Tetragonal SrGaSn3 from first principles

SrGaSn3 was built from SrAlSn3 (Fmm2) by replacing Al by Ga.

Method
Our DFT code relaxed the cell in PBEsol, with our DFT code's soft PAW datasets, plane waves to 420 eV, Gaussian smearing of 0.1 eV. A copy was also relaxed with the machine-learned potential PET-OMAD-S.

Computing times, on virtual CPUs of a shared AMD EPYC server
Method | k-points | One run
PBEsol (our DFT code) | 8×8×8 | 41 s on 1 CPU
r2SCAN (our DFT code) | 8×8×8 | 54 s on 1 CPU
HSE06 (our DFT code) | 7×7×7 | 48 s on 6 CPUs
PET-OMAD-S | n/a | under 1 s on 1 CPU
One run is the wall time to compute the 5-atom cell from scratch, at fixed geometry with those k-points, plus any analysis of its bands, orbitals and charges, which differs between methods.

The plasma energy is the unscreened one, from the bands' slopes on the Fermi surface, which was sampled on a fine grid of its own, and not on the k-mesh. It is not the plasmon's energy, which is shifted by transitions between bands. Among metals that have been measured, Drude fits to optical data mostly come within 10% of such values for simple and noble metals. They are up to about 40% lower for transition metals and their compounds, and lower still for strongly correlated ones. The mean over directions is a root mean square, and can be far from the value in any one direction: here the values in the basal plane and along c differ by a factor of up to 3.1. The product ρλ of resistivity and mean free path follows from the Fermi surface alone, which was sampled on a fine grid of its own, and not on the k-mesh. It assumes one mean free path λ for all electrons, and gives neither ρ nor λ by itself. The smaller it is, the less resistivity a thin film's or wire's surfaces add. As a guide to real films it is rough: among metals that have been measured, fits to resistivity against thickness match it for some, and are larger for most, at times tenfold. The mean over directions is a harmonic one, and can be far from the value in any one direction: here the values in the basal plane and along c differ by a factor of up to 5.3. A review of the runs doubts the volume per atom and formation energy from rev-vdW-DF2 (CP2K) and PET-OMAD-S, as this method may have relaxed the cell to another structure than the given one.

Structure
data_SrGaSn3
_symmetry_space_group_name_H-M 'I4mm'
_symmetry_Int_Tables_number 107
_cell_length_a 5.3
_cell_length_b 5.3
_cell_length_c 9.934
_cell_angle_alpha 90
_cell_angle_beta 90
_cell_angle_gamma 90
loop_
_atom_site_label
_atom_site_fract_x
_atom_site_fract_y
_atom_site_fract_z
Ga1 0 0 0.6549
Sr1 0 0 0
Sn1 0 0 0.3857
Sn2 0 0.5 0.2483

Properties
Formation energy (eV/atom): PBEsol gives −0.317, PET-OMAD-S gives −0.320
Volume per atom (Å³): PBEsol gives 27.90, PET-OMAD-S gives 27.91
Drude plasma energy (mean over directions), in eV: PBEsol gives 6.17
Resistivity times mean free path, ρλ (mean over directions), in 10⁻¹⁶ Ω m²: PBEsol gives 13.9

It has no band gap in PBEsol. It has none in HSE06 either. SOGGA11 in the program VASP disagrees on the volume per atom, giving 30.22 Å³. Local-orbital rev-vdW-DF2 in the program CP2K disagrees on the volume per atom, giving 29.94 Å³.

Stability
At 0 K, PBEsol finds an imaginary vibration in a supercell of 40 atoms, which may only come from too few k-points.